Relaxed structures: KYTe2

In KYTe2, one Te atom in 14 was replaced by Sb or I. All runs used one cell of 28 atoms, in which the atoms and the lattice relaxed.

KYTe2 (R-3m), relaxed in r2SCAN (our DFT code):
{"group": "R-3m", "cell": {"a": 4.492, "c": 24.519}, "sites": [["K", "3a", 0, 0, 0], ["Te", "6c", 0, 0, 0.2366], ["Y", "3b", 0, 0, 0.5]]}

KYTe2 (R-3m), relaxed in HSE06 (VASP):
{"group": "R-3m", "cell": {"a": 4.479, "c": 24.64}, "sites": [["K", "3a", 0, 0, 0], ["Te", "6c", 0, 0, 0.236], ["Y", "3b", 0, 0, 0.5]]}

Sb substituting for Te in KYTe2 (R-3m), 1 in 14, relaxed in r2SCAN (our DFT code):
{"group": "R3", "cell": {"a": 11.83, "c": 24.728}, "sites": [["K", "3a", 0, 0, 0.9999], ["K", "9b", 0.0468, 0.2368, 0.6665], ["K", "9b", 0.1416, 0.7133, 0.0003], ["Sb", "3a", 0, 0, 0.7624], ["Te", "3a", 0, 0, 0.2367], ["Te", "9b", 0.0476, 0.2384, 0.4302], ["Te", "9b", 0.0478, 0.2399, 0.9039], ["Te", "9b", 0.1417, 0.7131, 0.236], ["Te", "9b", 0.1438, 0.7156, 0.7635], ["Y", "3a", 0, 0, 0.5], ["Y", "9b", 0.0483, 0.2383, 0.1667], ["Y", "9b", 0.1459, 0.7134, 0.4998]]}

Sb substituting for Te in KYTe2 (R-3m), 1 in 14, relaxed in PBEsol (our DFT code):
{"group": "R3", "cell": {"a": 11.62, "c": 24.555}, "sites": [["K", "3a", 0, 0, 0.0001], ["K", "9b", 0.0466, 0.8081, 0.6663], ["K", "9b", 0.1432, 0.43, 0.0002], ["Sb", "3a", 0, 0, 0.2379], ["Te", "3a", 0, 0, 0.7629], ["Te", "9b", 0.0459, 0.8079, 0.4304], ["Te", "9b", 0.0491, 0.8107, 0.9034], ["Te", "9b", 0.1411, 0.4266, 0.7625], ["Te", "9b", 0.1425, 0.4282, 0.2367], ["Y", "3a", 0, 0, 0.5], ["Y", "9b", 0.0466, 0.8128, 0.167], ["Y", "9b", 0.1436, 0.4282, 0.4999]]}

Sb substituting for Te in KYTe2 (R-3m), 1 in 14, relaxed in HSE06 (VASP):
{"group": "R3", "cell": {"a": 11.786, "c": 24.881}, "sites": [["K", "3a", 0, 0, 0], ["K", "9b", 0.0466, 0.2361, 0.6665], ["K", "9b", 0.1415, 0.7133, 0.0004], ["Sb", "3a", 0, 0, 0.7625], ["Te", "3a", 0, 0, 0.2361], ["Te", "9b", 0.0478, 0.24, 0.9034], ["Te", "9b", 0.0478, 0.2387, 0.4308], ["Te", "9b", 0.1415, 0.7129, 0.2353], ["Te", "9b", 0.1439, 0.7158, 0.7641], ["Y", "3a", 0, 0, 0.4999], ["Y", "9b", 0.0484, 0.2384, 0.1667], ["Y", "9b", 0.1461, 0.7133, 0.4999]]}

Sb substituting for Te in KYTe2 (R-3m), 1 in 14, relaxed in LDA (CP2K):
{"group": "R3", "cell": {"a": 11.489, "c": 24.072}, "sites": [["K", "3a", 0, 0, 0.9999], ["K", "9b", 0.0465, 0.2368, 0.6665], ["K", "9b", 0.1415, 0.7133, 0.0004], ["Sb", "3a", 0, 0, 0.7612], ["Te", "3a", 0, 0, 0.2382], ["Te", "9b", 0.0475, 0.2383, 0.4288], ["Te", "9b", 0.0479, 0.24, 0.9053], ["Te", "9b", 0.1411, 0.7125, 0.2374], ["Te", "9b", 0.144, 0.7158, 0.7621], ["Y", "3a", 0, 0, 0.5001], ["Y", "9b", 0.0487, 0.2385, 0.1668], ["Y", "9b", 0.1463, 0.7133, 0.4996]]}

I substituting for Te in KYTe2 (R-3m), 1 in 14, relaxed in r2SCAN (our DFT code):
{"group": "R3", "cell": {"a": 11.87, "c": 24.518}, "sites": [["I", "3a", 0, 0, 0.2381], ["K", "3a", 0, 0, 0.9998], ["K", "9b", 0.049, 0.8118, 0.667], ["K", "9b", 0.1385, 0.4205, 0.0013], ["Te", "3a", 0, 0, 0.7635], ["Te", "9b", 0.0465, 0.8072, 0.9038], ["Te", "9b", 0.0521, 0.815, 0.428], ["Te", "9b", 0.1431, 0.4268, 0.2372], ["Te", "9b", 0.146, 0.4316, 0.7646], ["Y", "3a", 0, 0, 0.5009], ["Y", "9b", 0.0507, 0.7988, 0.1635], ["Y", "9b", 0.1415, 0.4298, 0.5004]]}

I substituting for Te in KYTe2 (R-3m), 1 in 14, relaxed in PBEsol (our DFT code):
{"group": "R3", "cell": {"a": 11.663, "c": 24.329}, "sites": [["I", "3a", 0, 0, 0.763], ["K", "3a", 0, 0, 0.0003], ["K", "9b", 0.0517, 0.2458, 0.6654], ["K", "9b", 0.145, 0.7156, 0.9995], ["Te", "3a", 0, 0, 0.2367], ["Te", "9b", 0.0478, 0.2352, 0.9025], ["Te", "9b", 0.0498, 0.2401, 0.429], ["Te", "9b", 0.1404, 0.7131, 0.7626], ["Te", "9b", 0.1489, 0.7192, 0.2387], ["Y", "3a", 0, 0, 0.4988], ["Y", "9b", 0.0448, 0.2368, 0.1662], ["Y", "9b", 0.1325, 0.7174, 0.5031]]}

I substituting for Te in KYTe2 (R-3m), 1 in 14, relaxed in HSE06 (VASP):
{"group": "R3", "cell": {"a": 11.825, "c": 24.669}, "sites": [["I", "3a", 0, 0, 0.237], ["K", "3a", 0, 0, 0.9997], ["K", "9b", 0.0489, 0.8118, 0.667], ["K", "9b", 0.1382, 0.4199, 0.0015], ["Te", "3a", 0, 0, 0.764], ["Te", "9b", 0.0464, 0.8071, 0.9033], ["Te", "9b", 0.0524, 0.8153, 0.4286], ["Te", "9b", 0.143, 0.4266, 0.2367], ["Te", "9b", 0.1461, 0.4316, 0.7651], ["Y", "3a", 0, 0, 0.5009], ["Y", "9b", 0.0507, 0.7987, 0.1635], ["Y", "9b", 0.1415, 0.4298, 0.5004]]}

I substituting for Te in KYTe2 (R-3m), 1 in 14, relaxed in LDA (CP2K):
{"group": "R3", "cell": {"a": 11.533, "c": 23.837}, "sites": [["I", "3a", 0, 0, 0.7613], ["K", "3a", 0, 0, 0.0003], ["K", "9b", 0.0513, 0.245, 0.6656], ["K", "9b", 0.145, 0.7157, 0.9995], ["Te", "3a", 0, 0, 0.2379], ["Te", "9b", 0.0477, 0.2353, 0.9037], ["Te", "9b", 0.0499, 0.24, 0.4279], ["Te", "9b", 0.1405, 0.713, 0.7615], ["Te", "9b", 0.1484, 0.7187, 0.2398], ["Y", "3a", 0, 0, 0.4989], ["Y", "9b", 0.0449, 0.2369, 0.1663], ["Y", "9b", 0.1328, 0.7172, 0.503]]}
